Relaxed structures: Ge3Si11

In Ge3Si11, one Ge atom in 6 (site 2 of 3) was replaced by Ga, Sn or Bi. All runs used one cell of 28 atoms, in which the atoms and the lattice relaxed.

Ge3Si11 (Cm), relaxed in r2SCAN (our DFT code):
{"group": "Cm", "cell": {"a": 27.7, "b": 3.881, "c": 5.485, "beta": 101.4}, "sites": [["Ge", "2a", 0.1419, 0, 0.6435], ["Ge", "2a", 0.285, 0, 0.7874], ["Ge", "2a", 0.3588, 0, 0.6051], ["Si", "2a", 0.0007, 0.5, 0.7486], ["Si", "2a", 0.0698, 0, 0.3175], ["Si", "2a", 0.0711, 0.5, 0.0721], ["Si", "2a", 0.1426, 0.5, 0.8997], ["Si", "2a", 0.2136, 0, 0.4604], ["Si", "2a", 0.214, 0.5, 0.216], ["Si", "2a", 0.2853, 0.5, 0.0416], ["Si", "2a", 0.3577, 0.5, 0.3497], ["Si", "2a", 0.4292, 0.5, 0.1765], ["Si", "2a", 0.4306, 0, 0.9317], ["Si", "2a", 0.4995, 0.5, 0.5001]]}

Ge3Si11 (Cm), relaxed in r2SCAN+rVV10 (our DFT code):
{"group": "Cm", "cell": {"a": 27.646, "b": 3.874, "c": 5.474, "beta": 101.4}, "sites": [["Ge", "2a", 0.1419, 0, 0.6435], ["Ge", "2a", 0.285, 0, 0.7873], ["Ge", "2a", 0.3588, 0, 0.6051], ["Si", "2a", 0.0007, 0.5, 0.7486], ["Si", "2a", 0.0698, 0, 0.3175], ["Si", "2a", 0.0712, 0.5, 0.0722], ["Si", "2a", 0.1427, 0.5, 0.8996], ["Si", "2a", 0.2136, 0, 0.4605], ["Si", "2a", 0.2141, 0.5, 0.216], ["Si", "2a", 0.2854, 0.5, 0.0415], ["Si", "2a", 0.3577, 0.5, 0.3498], ["Si", "2a", 0.4291, 0.5, 0.1765], ["Si", "2a", 0.4306, 0, 0.9317], ["Si", "2a", 0.4996, 0.5, 0.5002]]}

Ge3Si11 (Cm), relaxed in LDA (CP2K):
{"group": "Cm", "cell": {"a": 27.402, "b": 3.84, "c": 5.425, "beta": 101.4}, "sites": [["Ge", "2a", 0.1419, 0, 0.6436], ["Ge", "2a", 0.2851, 0, 0.7872], ["Ge", "2a", 0.3587, 0, 0.6052], ["Si", "2a", 0.0007, 0.5, 0.7487], ["Si", "2a", 0.0699, 0, 0.3177], ["Si", "2a", 0.0711, 0.5, 0.0722], ["Si", "2a", 0.1427, 0.5, 0.8992], ["Si", "2a", 0.2136, 0, 0.4608], ["Si", "2a", 0.214, 0.5, 0.216], ["Si", "2a", 0.2854, 0.5, 0.0411], ["Si", "2a", 0.3576, 0.5, 0.3502], ["Si", "2a", 0.4291, 0.5, 0.1765], ["Si", "2a", 0.4304, 0, 0.9314], ["Si", "2a", 0.4995, 0.5, 0.5001]]}

Ga substituting for Ge (site 2 of 3) in Ge3Si11 (Cm), 1 in 6, relaxed in r2SCAN (our DFT code):
28
Lattice="-1.0897 3.8686 5.3948 1.0917 3.8626 -5.39 -12.7932 -1.9395 -5.3889" pbc="T T T"
Si -10.076 1.916 -9.068
Si -12.225 1.926 -8.083
Si -8.448 1.947 -7.361
Ge -8.754 3.855 -5.956
Si -4.867 3.86 -5.189
Si -10.938 -0.006 -5.01
Si -10.953 3.86 -5.024
Si -1.026 3.861 -4.43
Ge -7.062 -0.003 -4.215
Ga -7.049 3.866 -4.233
Si -11.175 1.931 -3.675
Ge -3.219 3.865 -3.463
Si -7.355 1.932 -2.822
Si -7.353 5.785 -2.818
Si -13.328 1.927 -2.693
Si -3.538 1.938 -2.08
Si -3.543 5.789 -2.08
Si -9.542 1.909 -1.969
Si 0.26 1.932 -1.363
Si 0.245 5.795 -1.364
Si -5.705 1.92 -1.14
Si -5.706 5.813 -1.137
Ge -9.837 3.861 -0.601
Si -1.894 1.933 -0.384
Si -1.904 5.799 -0.385
Si -5.97 3.864 0.181
Si -2.137 3.866 0.961
Ge -4.336 3.867 1.939

Ga substituting for Ge (site 2 of 3) in Ge3Si11 (Cm), 1 in 6, relaxed in PBEsol (our DFT code):
28
Lattice="-1.0885 3.8605 5.3862 1.0916 3.8564 -5.3826 -12.7655 -1.9369 -5.3765" pbc="T T T"
Si -10.052 1.913 -9.053
Si -12.193 1.921 -8.065
Si -8.428 1.945 -7.349
Ge -8.736 3.848 -5.942
Si -4.855 3.854 -5.18
Si -10.917 -0.007 -5
Si -10.934 3.851 -5.014
Si -1.016 3.855 -4.424
Ge -7.047 -0.004 -4.204
Ga -7.031 3.857 -4.223
Si -11.151 1.927 -3.667
Ge -3.205 3.858 -3.457
Si -7.339 1.933 -2.816
Si -7.336 5.772 -2.814
Si -13.298 1.922 -2.683
Si -3.531 1.935 -2.075
Si -3.537 5.777 -2.076
Si -9.521 1.902 -1.964
Si 0.258 1.929 -1.363
Si 0.241 5.785 -1.365
Si -5.692 1.914 -1.136
Si -5.694 5.803 -1.133
Ge -9.818 3.852 -0.6
Si -1.89 1.93 -0.383
Si -1.901 5.788 -0.384
Si -5.957 3.857 0.18
Si -2.129 3.859 0.96
Ge -4.325 3.859 1.937

Ga substituting for Ge (site 2 of 3) in Ge3Si11 (Cm), 1 in 6, relaxed in LDA (CP2K):
28
Lattice="-1.078 3.8265 5.3367 1.0807 3.8219 -5.3328 -12.6585 -1.9193 -5.3307" pbc="T T T"
Si -9.967 1.896 -8.97
Si -12.093 1.905 -7.997
Si -8.358 1.927 -7.278
Ge -8.663 3.814 -5.89
Si -4.815 3.819 -5.13
Si -10.819 -0.007 -4.956
Si -10.838 3.817 -4.972
Si -1.014 3.821 -4.382
Ge -6.99 -0.004 -4.171
Ga -6.978 3.823 -4.19
Si -11.056 1.91 -3.634
Ge -3.181 3.824 -3.427
Si -7.278 1.912 -2.794
Si -7.275 5.724 -2.791
Si -13.187 1.906 -2.664
Si -3.501 1.918 -2.061
Si -3.507 5.726 -2.061
Si -9.441 1.887 -1.944
Si 0.259 1.912 -1.348
Si 0.24 5.733 -1.35
Si -5.644 1.897 -1.128
Si -5.646 5.752 -1.125
Ge -9.73 3.819 -0.593
Si -1.875 1.912 -0.381
Si -1.887 5.737 -0.382
Si -5.909 3.823 0.18
Si -2.117 3.825 0.951
Ge -4.291 3.825 1.918

Sn substituting for Ge (site 2 of 3) in Ge3Si11 (Cm), 1 in 6, relaxed in r2SCAN (our DFT code):
28
Lattice="-1.0941 3.9036 5.405 1.0941 3.9041 -5.4054 -12.8384 -1.9517 -5.4016" pbc="T T T"
Si -10.122 1.946 -9.103
Si -12.265 1.952 -8.1
Si -8.507 1.955 -7.382
Ge -8.916 3.903 -6.08
Si -4.745 3.904 -5.24
Si -10.985 0 -5.023
Si -11.054 3.904 -5.035
Si -1.004 3.903 -4.45
Ge -7.086 0 -4.222
Sn -7.091 3.904 -4.236
Si -11.232 1.958 -3.698
Ge -3.179 3.904 -3.446
Si -7.391 1.86 -2.773
Si -7.391 5.948 -2.774
Si -3.528 1.96 -2.091
Si -3.544 5.849 -2.097
Si -9.607 1.949 -1.978
Si 0.262 1.954 -1.373
Si 0.22 5.854 -1.387
Si -5.692 1.951 -1.135
Si -5.7 5.856 -1.136
Ge -9.88 3.904 -0.601
Si -1.892 1.953 -0.38
Si -1.919 5.855 -0.386
Si -5.984 3.904 0.189
Si -2.141 3.905 0.954
Ge -4.341 3.904 1.946
Si -0.546 3.904 2.703

Sn substituting for Ge (site 2 of 3) in Ge3Si11 (Cm), 1 in 6, relaxed in PBEsol (our DFT code):
28
Lattice="-1.092 3.8972 5.3941 1.0921 3.898 -5.3947 -12.8149 -1.9486 -5.3908" pbc="T T T"
Si -10.102 1.943 -9.086
Si -12.237 1.949 -8.082
Si -8.491 1.951 -7.37
Ge -8.907 3.897 -6.07
Si -4.732 3.898 -5.229
Si -10.969 0 -5.014
Si -11.044 3.897 -5.025
Si -0.994 3.896 -4.441
Ge -7.072 0 -4.216
Sn -7.078 3.898 -4.23
Si -11.212 1.955 -3.692
Ge -3.165 3.898 -3.436
Si -7.377 1.857 -2.765
Si -7.377 5.939 -2.767
Si -13.358 1.949 -2.692
Si -3.521 1.957 -2.085
Si -3.539 5.839 -2.091
Si -9.59 1.947 -1.977
Si 0.259 1.951 -1.372
Si 0.214 5.845 -1.388
Si -5.681 1.949 -1.132
Si -5.69 5.846 -1.133
Ge -9.864 3.898 -0.601
Si -1.889 1.95 -0.378
Si -1.918 5.846 -0.385
Si -5.971 3.898 0.188
Si -2.133 3.899 0.952
Ge -4.33 3.898 1.944

Sn substituting for Ge (site 2 of 3) in Ge3Si11 (Cm), 1 in 6, relaxed in LDA (CP2K):
28
Lattice="-1.0815 3.8611 5.3439 1.0817 3.8618 -5.3444 -12.6964 -1.9307 -5.3416" pbc="T T T"
Si -10.008 1.925 -8.999
Si -12.128 1.931 -8.009
Si -8.41 1.933 -7.296
Ge -8.811 3.861 -6.007
Si -4.7 3.861 -5.178
Si -10.86 0 -4.967
Si -10.929 3.861 -4.979
Si -0.995 3.86 -4.399
Ge -7.01 0 -4.178
Sn -7.014 3.862 -4.189
Si -11.105 1.936 -3.656
Ge -3.145 3.862 -3.407
Si -7.308 5.88 -2.751
Si -7.308 1.844 -2.749
Si -13.235 1.931 -2.669
Si -3.49 1.938 -2.07
Si -3.506 5.785 -2.076
Si -9.499 1.928 -1.953
Si 0.259 1.932 -1.357
Si 0.218 5.791 -1.371
Si -5.631 1.931 -1.123
Si -5.639 5.792 -1.125
Ge -9.767 3.862 -0.593
Si -1.873 1.931 -0.376
Si -1.9 5.792 -0.382
Si -5.92 3.862 0.187
Si -2.119 3.863 0.944
Ge -4.294 3.861 1.924

Bi substituting for Ge (site 2 of 3) in Ge3Si11 (Cm), 1 in 6, relaxed in r2SCAN (our DFT code):
28
Lattice="-1.098 3.9 5.4227 1.0972 3.9016 -5.4241 -12.8567 -1.9482 -5.415" pbc="T T T"
Si -10.15 1.949 -9.129
Si -12.286 1.952 -8.116
Si -8.534 1.934 -7.419
Ge -9.035 3.903 -6.189
Si -4.631 3.901 -5.299
Si -11.011 0.002 -5.029
Si -11.114 3.903 -5.036
Si -0.99 3.9 -4.467
Ge -7.086 0.002 -4.256
Bi -7.099 3.902 -4.27
Si -11.266 1.956 -3.706
Ge -3.153 3.901 -3.439
Si -7.41 1.784 -2.713
Si -7.412 6.021 -2.718
Si -3.515 1.956 -2.09
Si -3.536 5.848 -2.099
Si -9.638 1.97 -1.996
Si 0.261 1.952 -1.374
Si 0.206 5.85 -1.398
Si -5.674 1.966 -1.138
Si -5.686 5.836 -1.143
Ge -9.91 3.903 -0.595
Si -1.889 1.951 -0.372
Si -1.924 5.85 -0.381
Si -5.98 3.902 0.191
Si -2.142 3.903 0.958
Ge -4.342 3.901 1.956
Si -0.557 3.901 2.716

Bi substituting for Ge (site 2 of 3) in Ge3Si11 (Cm), 1 in 6, relaxed in PBEsol (our DFT code):
28
Lattice="-1.0951 3.8959 5.4112 1.0949 3.8976 -5.4124 -12.8229 -1.9472 -5.4026" pbc="T T T"
Si -10.123 1.947 -9.111
Si -12.249 1.948 -8.094
Si -8.51 1.925 -7.405
Ge -9.022 3.896 -6.184
Si -4.616 3.897 -5.288
Si -10.989 0.001 -5.017
Si -11.096 3.897 -5.022
Si -0.979 3.896 -4.458
Ge -7.065 0.002 -4.253
Bi -7.085 3.899 -4.265
Si -11.238 1.951 -3.699
Ge -3.138 3.897 -3.426
Si -7.389 1.78 -2.707
Si -7.39 6.018 -2.709
Si -3.504 1.953 -2.081
Si -3.526 5.843 -2.092
Si -9.613 1.971 -1.995
Si 0.258 1.95 -1.374
Si 0.201 5.843 -1.4
Si -5.659 1.968 -1.134
Si -5.669 5.827 -1.137
Ge -9.89 3.897 -0.593
Si -1.883 1.95 -0.367
Si -1.92 5.844 -0.376
Si -5.958 3.898 0.192
Si -2.129 3.899 0.956
Ge -4.324 3.898 1.955
Si -0.553 3.897 2.715

Bi substituting for Ge (site 2 of 3) in Ge3Si11 (Cm), 1 in 6, relaxed in r2SCAN+rVV10 (our DFT code):
28
Lattice="-1.0953 3.8917 5.4113 1.095 3.8931 -5.4123 -12.8327 -1.945 -5.4045" pbc="T T T"
Si -10.129 1.944 -9.11
Si -12.261 1.946 -8.1
Si -8.516 1.925 -7.403
Ge -9.021 3.892 -6.179
Si -4.623 3.893 -5.287
Si -10.99 0.001 -5.019
Si -11.095 3.893 -5.026
Si -0.987 3.891 -4.457
Bi -7.088 3.895 -4.265
Ge -7.073 0.002 -4.248
Si -11.244 1.951 -3.699
Ge -3.146 3.893 -3.431
Si -7.396 1.782 -2.709
Si -7.397 6.008 -2.711
Si -3.508 1.952 -2.085
Si -3.53 5.835 -2.095
Si -9.619 1.966 -1.993
Si 0.261 1.948 -1.37
Si 0.204 5.837 -1.396
Si -5.664 1.963 -1.137
Si -5.675 5.822 -1.139
Ge -9.891 3.892 -0.592
Si -1.885 1.948 -0.371
Si -1.922 5.837 -0.38
Si -5.968 3.893 0.192
Si -2.138 3.894 0.956
Ge -4.333 3.893 1.952
Si -0.555 3.893 2.711

Bi substituting for Ge (site 2 of 3) in Ge3Si11 (Cm), 1 in 6, relaxed in LDA (CP2K):
28
Lattice="-1.085 3.8605 5.3608 1.0843 3.8619 -5.3619 -12.7089 -1.9288 -5.3539" pbc="T T T"
Si -10.032 1.93 -9.026
Si -12.144 1.931 -8.022
Si -8.436 1.909 -7.332
Ge -8.928 3.862 -6.119
Si -4.582 3.862 -5.238
Si -10.884 0.001 -4.972
Si -10.986 3.862 -4.977
Si -0.979 3.86 -4.417
Ge -7.007 0.002 -4.214
Bi -7.021 3.863 -4.221
Si -11.136 1.934 -3.665
Ge -3.117 3.862 -3.397
Si -7.324 1.764 -2.687
Si -7.326 5.962 -2.69
Si -3.473 1.935 -2.068
Si -3.494 5.79 -2.077
Si -9.528 1.954 -1.972
Si 0.258 1.932 -1.359
Si 0.203 5.79 -1.384
Si -5.609 1.95 -1.126
Si -5.62 5.773 -1.129
Ge -9.796 3.862 -0.585
Si -1.867 1.932 -0.366
Si -1.903 5.791 -0.374
Si -5.909 3.862 0.192
Si -2.117 3.863 0.946
Ge -4.29 3.862 1.935
Si -0.55 3.862 2.687
